Relaxed structures: Sn5Ge7Si4

In Sn5Ge7Si4, one Sn atom in 15 (next to 4 Ge) was replaced by Ga or In. All runs used one cell of 48 atoms, in which the atoms and the lattice relaxed.

Sn5Ge7Si4 (P3m1), relaxed in vdW-DF3-opt1 (Quantum ESPRESSO):
{"group": "P3m1", "cell": {"a": 4.148, "c": 27.373}, "sites": [["Ge", "1a", 0, 0, 0.3014], ["Ge", "1a", 0, 0, 0.4612], ["Ge", "1a", 0, 0, 0.5494], ["Ge", "1a", 0, 0, 0.7932], ["Ge", "1a", 0, 0, 0.9352], ["Ge", "1c", "2/3", "1/3", 0.3282], ["Ge", "1c", "2/3", "1/3", 0.8207], ["Si", "1a", 0, 0, 0.2137], ["Si", "1a", 0, 0, 0.7053], ["Si", "1b", "1/3", "2/3", 0.6815], ["Si", "1c", "2/3", "1/3", 0.9098], ["Sn", "1a", 0, 0, 0.0312], ["Sn", "1b", "1/3", "2/3", 0.0779], ["Sn", "1b", "1/3", "2/3", 0.1804], ["Sn", "1b", "1/3", "2/3", 0.5857], ["Sn", "1c", "2/3", "1/3", 0.4251]]}

Sn5Ge7Si4 (P3m1), relaxed in PBE0 (our DFT code):
{"group": "P3m1", "cell": {"a": 4.153, "c": 27.423}, "sites": [["Ge", "1a", 0, 0, 0.3012], ["Ge", "1a", 0, 0, 0.4606], ["Ge", "1a", 0, 0, 0.5497], ["Ge", "1a", 0, 0, 0.7928], ["Ge", "1a", 0, 0, 0.9358], ["Ge", "1c", "2/3", "1/3", 0.3288], ["Ge", "1c", "2/3", "1/3", 0.8212], ["Si", "1a", 0, 0, 0.2135], ["Si", "1a", 0, 0, 0.7049], ["Si", "1b", "1/3", "2/3", 0.68], ["Si", "1c", "2/3", "1/3", 0.9099], ["Sn", "1a", 0, 0, 0.0319], ["Sn", "1b", "1/3", "2/3", 0.0784], ["Sn", "1b", "1/3", "2/3", 0.1808], ["Sn", "1b", "1/3", "2/3", 0.5846], ["Sn", "1c", "2/3", "1/3", 0.4259]]}

Ga substituting for Sn (next to 4 Ge) in Sn5Ge7Si4 (P3m1), 1 in 15, relaxed in r2SCAN (our DFT code):
{"group": "P31m", "cell": {"a": 7.158, "c": 27.425}, "sites": [["Ga", "1a", 0, 0, 0.4258], ["Ge", "1a", 0, 0, 0.3348], ["Ge", "1a", 0, 0, 0.8208], ["Ge", "2b", "1/3", "2/3", 0.3303], ["Ge", "2b", "1/3", "2/3", 0.8207], ["Ge", "3c", 0, 0.6667, 0.9355], ["Ge", "3c", 0, 0.6667, 0.547], ["Ge", "3c", 0, 0.6667, 0.7922], ["Ge", "3c", 0, 0.67, 0.3027], ["Ge", "3c", 0, 0.6854, 0.4586], ["Si", "1a", 0, 0, 0.9094], ["Si", "2b", "1/3", "2/3", 0.9094], ["Si", "3c", 0, 0.3336, 0.6793], ["Si", "3c", 0, 0.6668, 0.7045], ["Si", "3c", 0, 0.6673, 0.2151], ["Sn", "2b", "1/3", "2/3", 0.4273], ["Sn", "3c", 0, 0.333, 0.5837], ["Sn", "3c", 0, 0.3335, 0.0791], ["Sn", "3c", 0, 0.3337, 0.1819], ["Sn", "3c", 0, 0.6668, 0.0317]]}

Ga substituting for Sn (next to 4 Ge) in Sn5Ge7Si4 (P3m1), 1 in 15, relaxed in PBEsol (our DFT code):
{"group": "P31m", "cell": {"a": 7.143, "c": 27.365}, "sites": [["Ga", "1a", 0, 0, 0.4251], ["Ge", "1a", 0, 0, 0.3344], ["Ge", "1a", 0, 0, 0.8204], ["Ge", "2b", "1/3", "2/3", 0.33], ["Ge", "2b", "1/3", "2/3", 0.8204], ["Ge", "3c", 0, 0.6663, 0.5473], ["Ge", "3c", 0, 0.6667, 0.9348], ["Ge", "3c", 0, 0.6667, 0.7924], ["Ge", "3c", 0, 0.67, 0.3028], ["Ge", "3c", 0, 0.6862, 0.4587], ["Si", "1a", 0, 0, 0.9092], ["Si", "2b", "1/3", "2/3", 0.9092], ["Si", "3c", 0, 0.3336, 0.6801], ["Si", "3c", 0, 0.6668, 0.7046], ["Si", "3c", 0, 0.6672, 0.2152], ["Sn", "2b", "1/3", "2/3", 0.4271], ["Sn", "3c", 0, 0.3326, 0.5845], ["Sn", "3c", 0, 0.3336, 0.0792], ["Sn", "3c", 0, 0.3337, 0.1819], ["Sn", "3c", 0, 0.6668, 0.0311]]}

Ga substituting for Sn (next to 4 Ge) in Sn5Ge7Si4 (P3m1), 1 in 15, relaxed in vdW-DF3-opt1 (Quantum ESPRESSO):
{"group": "P31m", "cell": {"a": 7.138, "c": 27.352}, "sites": [["Ga", "1a", 0, 0, 0.4251], ["Ge", "1a", 0, 0, 0.3345], ["Ge", "1a", 0, 0, 0.8204], ["Ge", "2b", "1/3", "2/3", 0.3301], ["Ge", "2b", "1/3", "2/3", 0.8204], ["Ge", "3c", 0, 0.6666, 0.5468], ["Ge", "3c", 0, 0.6667, 0.9354], ["Ge", "3c", 0, 0.6667, 0.7927], ["Ge", "3c", 0, 0.6699, 0.3031], ["Ge", "3c", 0, 0.6857, 0.4585], ["Si", "1a", 0, 0, 0.9094], ["Si", "2b", "1/3", "2/3", 0.9094], ["Si", "3c", 0, 0.3336, 0.6795], ["Si", "3c", 0, 0.6668, 0.7047], ["Si", "3c", 0, 0.6672, 0.2154], ["Sn", "2b", "1/3", "2/3", 0.427], ["Sn", "3c", 0, 0.3329, 0.5836], ["Sn", "3c", 0, 0.3335, 0.0792], ["Sn", "3c", 0, 0.3337, 0.1818], ["Sn", "3c", 0, 0.6668, 0.0314]]}

Ga substituting for Sn (next to 4 Ge) in Sn5Ge7Si4 (P3m1), 1 in 15, relaxed in r2SCAN+rVV10 (our DFT code):
{"group": "P31m", "cell": {"a": 7.129, "c": 27.349}, "sites": [["Ga", "1a", 0, 0, 0.4256], ["Ge", "1a", 0, 0, 0.3348], ["Ge", "1a", 0, 0, 0.8207], ["Ge", "2b", "1/3", "2/3", 0.3303], ["Ge", "2b", "1/3", "2/3", 0.8207], ["Ge", "3c", 0, 0.6667, 0.5469], ["Ge", "3c", 0, 0.6667, 0.9355], ["Ge", "3c", 0, 0.6667, 0.7922], ["Ge", "3c", 0, 0.67, 0.3028], ["Ge", "3c", 0, 0.6858, 0.4586], ["Si", "1a", 0, 0, 0.9093], ["Si", "2b", "1/3", "2/3", 0.9093], ["Si", "3c", 0, 0.3336, 0.6794], ["Si", "3c", 0, 0.6668, 0.7045], ["Si", "3c", 0, 0.6673, 0.2152], ["Sn", "2b", "1/3", "2/3", 0.4272], ["Sn", "3c", 0, 0.3329, 0.5838], ["Sn", "3c", 0, 0.3335, 0.0792], ["Sn", "3c", 0, 0.3337, 0.1818], ["Sn", "3c", 0, 0.6668, 0.0315]]}

Ga substituting for Sn (next to 4 Ge) in Sn5Ge7Si4 (P3m1), 1 in 15, relaxed in HSE06 (our DFT code):
{"group": "P31m", "cell": {"a": 7.159, "c": 27.471}, "sites": [["Ga", "1a", 0, 0, 0.4249], ["Ge", "1a", 0, 0, 0.3341], ["Ge", "1a", 0, 0, 0.8208], ["Ge", "2b", "1/3", "2/3", 0.3299], ["Ge", "2b", "1/3", "2/3", 0.8208], ["Ge", "3c", 0, 0.6665, 0.5473], ["Ge", "3c", 0, 0.6667, 0.9357], ["Ge", "3c", 0, 0.6667, 0.7922], ["Ge", "3c", 0, 0.6699, 0.3024], ["Ge", "3c", 0, 0.6848, 0.4589], ["Si", "1a", 0, 0, 0.9094], ["Si", "2b", "1/3", "2/3", 0.9094], ["Si", "3c", 0, 0.3336, 0.6795], ["Si", "3c", 0, 0.6668, 0.7045], ["Si", "3c", 0, 0.6671, 0.2148], ["Sn", "2b", "1/3", "2/3", 0.4267], ["Sn", "3c", 0, 0.3328, 0.5841], ["Sn", "3c", 0, 0.3335, 0.0794], ["Sn", "3c", 0, 0.3336, 0.1818], ["Sn", "3c", 0, 0.6668, 0.0317]]}

In substituting for Sn (next to 4 Ge) in Sn5Ge7Si4 (P3m1), 1 in 15, spin-polarized, relaxed in r2SCAN (our DFT code):
{"group": "P31m", "cell": {"a": 7.179, "c": 27.545}, "sites": [["Ge", "1a", 0, 0, 0.3291], ["Ge", "1a", 0, 0, 0.8209], ["Ge", "2b", "1/3", "2/3", 0.3293], ["Ge", "2b", "1/3", "2/3", 0.8209], ["Ge", "3c", 0, 0.6646, 0.5493], ["Ge", "3c", 0, 0.6665, 0.793], ["Ge", "3c", 0, 0.6666, 0.9353], ["Ge", "3c", 0, 0.668, 0.3005], ["Ge", "3c", 0, 0.6703, 0.4615], ["In", "1a", 0, 0, 0.4243], ["Si", "1a", 0, 0, 0.9092], ["Si", "2b", "1/3", "2/3", 0.9092], ["Si", "3c", 0, 0.333, 0.681], ["Si", "3c", 0, 0.6655, 0.2134], ["Si", "3c", 0, 0.6665, 0.7057], ["Sn", "2b", "1/3", "2/3", 0.4266], ["Sn", "3c", 0, 0.3317, 0.5857], ["Sn", "3c", 0, 0.3326, 0.1804], ["Sn", "3c", 0, 0.333, 0.078], ["Sn", "3c", 0, 0.6665, 0.0311]]}

In substituting for Sn (next to 4 Ge) in Sn5Ge7Si4 (P3m1), 1 in 15, spin-polarized, relaxed in PBEsol (our DFT code):
{"group": "P31m", "cell": {"a": 7.168, "c": 27.469}, "sites": [["Ge", "1a", 0, 0, 0.3285], ["Ge", "1a", 0, 0, 0.8206], ["Ge", "2b", "1/3", "2/3", 0.329], ["Ge", "2b", "1/3", "2/3", 0.8207], ["Ge", "3c", 0, 0.6643, 0.5495], ["Ge", "3c", 0, 0.6665, 0.793], ["Ge", "3c", 0, 0.6666, 0.9348], ["Ge", "3c", 0, 0.6678, 0.3009], ["Ge", "3c", 0, 0.6711, 0.4615], ["In", "1a", 0, 0, 0.4236], ["Si", "1a", 0, 0, 0.9092], ["Si", "2b", "1/3", "2/3", 0.9093], ["Si", "3c", 0, 0.333, 0.6815], ["Si", "3c", 0, 0.6654, 0.2136], ["Si", "3c", 0, 0.6665, 0.7055], ["Sn", "2b", "1/3", "2/3", 0.4263], ["Sn", "3c", 0, 0.3314, 0.5862], ["Sn", "3c", 0, 0.3325, 0.1806], ["Sn", "3c", 0, 0.333, 0.0782], ["Sn", "3c", 0, 0.6664, 0.0306]]}

In substituting for Sn (next to 4 Ge) in Sn5Ge7Si4 (P3m1), 1 in 15, spin-polarized, relaxed in r2SCAN+rVV10 (our DFT code):
{"group": "P31m", "cell": {"a": 7.151, "c": 27.464}, "sites": [["Ge", "1a", 0, 0, 0.3292], ["Ge", "1a", 0, 0, 0.8209], ["Ge", "2b", "1/3", "2/3", 0.3295], ["Ge", "2b", "1/3", "2/3", 0.8209], ["Ge", "3c", 0, 0.6645, 0.5492], ["Ge", "3c", 0, 0.6665, 0.793], ["Ge", "3c", 0, 0.6666, 0.9353], ["Ge", "3c", 0, 0.6679, 0.3006], ["Ge", "3c", 0, 0.6704, 0.4614], ["In", "1a", 0, 0, 0.4243], ["Si", "1a", 0, 0, 0.9092], ["Si", "2b", "1/3", "2/3", 0.9093], ["Si", "3c", 0, 0.333, 0.6809], ["Si", "3c", 0, 0.6655, 0.2135], ["Si", "3c", 0, 0.6665, 0.7057], ["Sn", "2b", "1/3", "2/3", 0.4266], ["Sn", "3c", 0, 0.3316, 0.5857], ["Sn", "3c", 0, 0.3325, 0.1804], ["Sn", "3c", 0, 0.3331, 0.0782], ["Sn", "3c", 0, 0.6665, 0.031]]}
